Relaxed structures: CoNiGeSi

Biaxial strain was applied to CoNiGeSi in the (010) plane. Positive strain is tensile. Indices refer to the conventional cell of the ordered crystal (P21). The atoms and the rest of the lattice relaxed, so that the only stress is the imposed one.

CoNiGeSi (P21), -0.5% biaxial strain in the (010) plane, relaxed in PBE:
{"group": "P2_1", "cell": {"a": 4.553, "b": 4.577, "c": 4.562, "beta": 90.51}, "sites": [["Co", "2a", 0.3958, 0.1406, 0.3461], ["Ge", "2a", 0.0985, 0.8447, 0.6555], ["Ni", "2a", 0.1108, 0.3576, 0.8632], ["Si", "2a", 0.414, 0.6571, 0.1584]]}

CoNiGeSi (P21), -1% biaxial strain in the (010) plane, relaxed in PBE:
{"group": "P2_1", "cell": {"a": 4.53, "b": 4.602, "c": 4.539, "beta": 90.51}, "sites": [["Co", "2a", 0.3955, 0.1409, 0.3462], ["Ge", "2a", 0.0987, 0.8443, 0.6556], ["Ni", "2a", 0.1109, 0.3572, 0.862], ["Si", "2a", 0.4132, 0.6576, 0.1583]]}

CoNiGeSi (P21), -1.5% biaxial strain in the (010) plane, relaxed in PBE:
{"group": "P2_1", "cell": {"a": 4.507, "b": 4.629, "c": 4.516, "beta": 90.51}, "sites": [["Co", "2a", 0.3951, 0.141, 0.3462], ["Ge", "2a", 0.099, 0.844, 0.6557], ["Ni", "2a", 0.1111, 0.3569, 0.8609], ["Si", "2a", 0.4123, 0.6581, 0.1582]]}

CoNiGeSi (P21), -1.5% biaxial strain in the (010) plane, other dimensions held, relaxed in PBE:
{"group": "P2_1", "cell": {"a": 4.507, "b": 4.554, "c": 4.516, "beta": 90.51}, "sites": [["Co", "2a", 0.3965, 0.1421, 0.3453], ["Ge", "2a", 0.0988, 0.845, 0.6554], ["Ni", "2a", 0.1092, 0.356, 0.861], ["Si", "2a", 0.4128, 0.6568, 0.158]]}
